Relaxed structures: PdAu7

In PdAu7, every Pd atom was replaced by Ni, Ag or Pt. Each began in the structure of PdAu7, and the atoms and the lattice relaxed within its symmetry.

PdAu7 (Fm-3m), relaxed in PBE (our DFT code):
{"group": "Fm-3m", "cell": {"a": 8.256}, "sites": [["Au", "4b", 0, 0, 0.5], ["Au", "24d", 0, 0.25, 0.25], ["Pd", "4a", 0, 0, 0]]}

PdAu7 (Fm-3m), relaxed in LDA (SIESTA):
{"group": "Fm-3m", "cell": {"a": 8.074}, "sites": [["Au", "4b", 0, 0, 0.5], ["Au", "24d", 0, 0.25, 0.25], ["Pd", "4a", 0, 0, 0]]}

AgAu7 (Fm-3m), relaxed in PBE (our DFT code):
{"group": "Fm-3m", "cell": {"a": 8.309}, "sites": [["Ag", "4a", 0, 0, 0], ["Au", "4b", 0, 0, 0.5], ["Au", "24d", 0, 0.25, 0.25]]}

PtAu7 (Fm-3m), relaxed in LDA (SIESTA):
{"group": "Fm-3m", "cell": {"a": 8.088}, "sites": [["Au", "4b", 0, 0, 0.5], ["Au", "24d", 0, 0.25, 0.25], ["Pt", "4a", 0, 0, 0]]}
